Relaxed structures: ScSe

Biaxial strain was applied to ScSe in the (001) plane. Positive strain is tensile. The atoms and the rest of the lattice relaxed, so that the only stress is the imposed one.

ScSe (Fm-3m), relaxed in MS1 (VASP):
{"group": "Fm-3m", "cell": {"a": 5.482}, "sites": [["Sc", "4a", 0, 0, 0], ["Se", "4b", 0, 0, 0.5]]}

ScSe (Fm-3m), relaxed in LAK (VASP):
{"group": "Fm-3m", "cell": {"a": 5.527}, "sites": [["Sc", "4a", 0, 0, 0], ["Se", "4b", 0, 0, 0.5]]}

ScSe (Fm-3m), relaxed in HSE12s (our DFT code):
{"group": "Fm-3m", "cell": {"a": 5.433}, "sites": [["Sc", "4a", 0, 0, 0], ["Se", "4b", 0, 0, 0.5]]}

ScSe (Fm-3m), -2% biaxial strain in the (001) plane, relaxed in r2SCAN (our DFT code):
{"group": "I4/mmm", "cell": {"a": 3.784, "c": 5.485}, "sites": [["Sc", "2a", 0, 0, 0], ["Se", "2b", 0, 0, 0.5]]}

ScSe (Fm-3m), -2% biaxial strain in the (001) plane, relaxed in PBEsol (our DFT code):
{"group": "I4/mmm", "cell": {"a": 3.738, "c": 5.415}, "sites": [["Sc", "2a", 0, 0, 0], ["Se", "2b", 0, 0, 0.5]]}

ScSe (Fm-3m), -2% biaxial strain in the (001) plane, relaxed in LDA (VASP):
{"group": "I4/mmm", "cell": {"a": 3.707, "c": 5.368}, "sites": [["Sc", "2a", 0, 0, 0], ["Se", "2b", 0, 0, 0.5]]}

ScSe (Fm-3m), -2% biaxial strain in the (001) plane, relaxed in MS1 (VASP):
{"group": "I4/mmm", "cell": {"a": 3.799, "c": 5.5}, "sites": [["Sc", "2a", 0, 0, 0], ["Se", "2b", 0, 0, 0.5]]}

ScSe (Fm-3m), -2% biaxial strain in the (001) plane, relaxed in LAK (VASP):
{"group": "I4/mmm", "cell": {"a": 3.83, "c": 5.556}, "sites": [["Sc", "2a", 0, 0, 0], ["Se", "2b", 0, 0, 0.5]]}

ScSe (Fm-3m), -2% biaxial strain in the (001) plane, relaxed in HSE06 (our DFT code):
{"group": "I4/mmm", "cell": {"a": 3.767, "c": 5.465}, "sites": [["Sc", "2a", 0, 0, 0], ["Se", "2b", 0, 0, 0.5]]}

ScSe (Fm-3m), -1% biaxial strain in the (001) plane, relaxed in r2SCAN (our DFT code):
{"group": "I4/mmm", "cell": {"a": 3.822, "c": 5.472}, "sites": [["Sc", "2a", 0, 0, 0], ["Se", "2b", 0, 0, 0.5]]}

ScSe (Fm-3m), -1% biaxial strain in the (001) plane, relaxed in PBEsol (our DFT code):
{"group": "I4/mmm", "cell": {"a": 3.777, "c": 5.405}, "sites": [["Sc", "2a", 0, 0, 0], ["Se", "2b", 0, 0, 0.5]]}

ScSe (Fm-3m), -1% biaxial strain in the (001) plane, relaxed in LDA (VASP):
{"group": "I4/mmm", "cell": {"a": 3.745, "c": 5.359}, "sites": [["Sc", "2a", 0, 0, 0], ["Se", "2b", 0, 0, 0.5]]}

ScSe (Fm-3m), -1% biaxial strain in the (001) plane, relaxed in MS1 (VASP):
{"group": "I4/mmm", "cell": {"a": 3.837, "c": 5.491}, "sites": [["Sc", "2a", 0, 0, 0], ["Se", "2b", 0, 0, 0.5]]}

ScSe (Fm-3m), -1% biaxial strain in the (001) plane, relaxed in LAK (VASP):
{"group": "I4/mmm", "cell": {"a": 3.869, "c": 5.542}, "sites": [["Sc", "2a", 0, 0, 0], ["Se", "2b", 0, 0, 0.5]]}

ScSe (Fm-3m), -1% biaxial strain in the (001) plane, relaxed in HSE06 (our DFT code):
{"group": "I4/mmm", "cell": {"a": 3.805, "c": 5.45}, "sites": [["Sc", "2a", 0, 0, 0], ["Se", "2b", 0, 0, 0.5]]}

ScSe (Fm-3m), +1% biaxial strain in the (001) plane, relaxed in r2SCAN (our DFT code):
{"group": "I4/mmm", "cell": {"a": 3.9, "c": 5.448}, "sites": [["Sc", "2a", 0, 0, 0], ["Se", "2b", 0, 0, 0.5]]}

ScSe (Fm-3m), +1% biaxial strain in the (001) plane, relaxed in PBEsol (our DFT code):
{"group": "I4/mmm", "cell": {"a": 3.853, "c": 5.385}, "sites": [["Sc", "2a", 0, 0, 0], ["Se", "2b", 0, 0, 0.5]]}

ScSe (Fm-3m), +1% biaxial strain in the (001) plane, relaxed in LDA (VASP):
{"group": "I4/mmm", "cell": {"a": 3.82, "c": 5.34}, "sites": [["Sc", "2a", 0, 0, 0], ["Se", "2b", 0, 0, 0.5]]}

ScSe (Fm-3m), +1% biaxial strain in the (001) plane, relaxed in MS1 (VASP):
{"group": "I4/mmm", "cell": {"a": 3.915, "c": 5.472}, "sites": [["Sc", "2a", 0, 0, 0], ["Se", "2b", 0, 0, 0.5]]}

ScSe (Fm-3m), +1% biaxial strain in the (001) plane, relaxed in LAK (VASP):
{"group": "I4/mmm", "cell": {"a": 3.948, "c": 5.513}, "sites": [["Sc", "2a", 0, 0, 0], ["Se", "2b", 0, 0, 0.5]]}

ScSe (Fm-3m), +1% biaxial strain in the (001) plane, relaxed in HSE06 (our DFT code):
{"group": "I4/mmm", "cell": {"a": 3.882, "c": 5.423}, "sites": [["Sc", "2a", 0, 0, 0], ["Se", "2b", 0, 0, 0.5]]}

ScSe (Fm-3m), +2% biaxial strain in the (001) plane, relaxed in r2SCAN (our DFT code):
{"group": "I4/mmm", "cell": {"a": 3.938, "c": 5.436}, "sites": [["Sc", "2a", 0, 0, 0], ["Se", "2b", 0, 0, 0.5]]}

ScSe (Fm-3m), +2% biaxial strain in the (001) plane, relaxed in PBEsol (our DFT code):
{"group": "I4/mmm", "cell": {"a": 3.891, "c": 5.374}, "sites": [["Sc", "2a", 0, 0, 0], ["Se", "2b", 0, 0, 0.5]]}

ScSe (Fm-3m), +2% biaxial strain in the (001) plane, relaxed in LDA (VASP):
{"group": "I4/mmm", "cell": {"a": 3.858, "c": 5.33}, "sites": [["Sc", "2a", 0, 0, 0], ["Se", "2b", 0, 0, 0.5]]}

ScSe (Fm-3m), +2% biaxial strain in the (001) plane, relaxed in MS1 (VASP):
{"group": "I4/mmm", "cell": {"a": 3.954, "c": 5.462}, "sites": [["Sc", "2a", 0, 0, 0], ["Se", "2b", 0, 0, 0.5]]}

ScSe (Fm-3m), +2% biaxial strain in the (001) plane, relaxed in LAK (VASP):
{"group": "I4/mmm", "cell": {"a": 3.987, "c": 5.499}, "sites": [["Sc", "2a", 0, 0, 0], ["Se", "2b", 0, 0, 0.5]]}

ScSe (Fm-3m), +2% biaxial strain in the (001) plane, relaxed in HSE06 (our DFT code):
{"group": "I4/mmm", "cell": {"a": 3.921, "c": 5.409}, "sites": [["Sc", "2a", 0, 0, 0], ["Se", "2b", 0, 0, 0.5]]}

ScSe (Fm-3m), +2% biaxial strain in the (001) plane, relaxed in HSE12s (our DFT code):
{"group": "I4/mmm", "cell": {"a": 3.918, "c": 5.405}, "sites": [["Sc", "2a", 0, 0, 0], ["Se", "2b", 0, 0, 0.5]]}

ScSe (Fm-3m), +2% biaxial strain in the (001) plane, other dimensions held, relaxed in r2SCAN (our DFT code):
{"group": "I4/mmm", "cell": {"a": 3.938, "c": 5.46}, "sites": [["Sc", "2a", 0, 0, 0], ["Se", "2b", 0, 0, 0.5]]}

ScSe (Fm-3m), +2% biaxial strain in the (001) plane, other dimensions held, relaxed in PBEsol (our DFT code):
{"group": "I4/mmm", "cell": {"a": 3.891, "c": 5.395}, "sites": [["Sc", "2a", 0, 0, 0], ["Se", "2b", 0, 0, 0.5]]}

ScSe (Fm-3m), +2% biaxial strain in the (001) plane, other dimensions held, relaxed in LDA (VASP):
{"group": "I4/mmm", "cell": {"a": 3.858, "c": 5.349}, "sites": [["Sc", "2a", 0, 0, 0], ["Se", "2b", 0, 0, 0.5]]}

ScSe (Fm-3m), +2% biaxial strain in the (001) plane, other dimensions held, relaxed in MS1 (VASP):
{"group": "I4/mmm", "cell": {"a": 3.954, "c": 5.482}, "sites": [["Sc", "2a", 0, 0, 0], ["Se", "2b", 0, 0, 0.5]]}

ScSe (Fm-3m), +2% biaxial strain in the (001) plane, other dimensions held, relaxed in LAK (VASP):
{"group": "I4/mmm", "cell": {"a": 3.987, "c": 5.527}, "sites": [["Sc", "2a", 0, 0, 0], ["Se", "2b", 0, 0, 0.5]]}

ScSe (Fm-3m), +2% biaxial strain in the (001) plane, other dimensions held, relaxed in HSE06 (our DFT code):
{"group": "I4/mmm", "cell": {"a": 3.921, "c": 5.436}, "sites": [["Sc", "2a", 0, 0, 0], ["Se", "2b", 0, 0, 0.5]]}
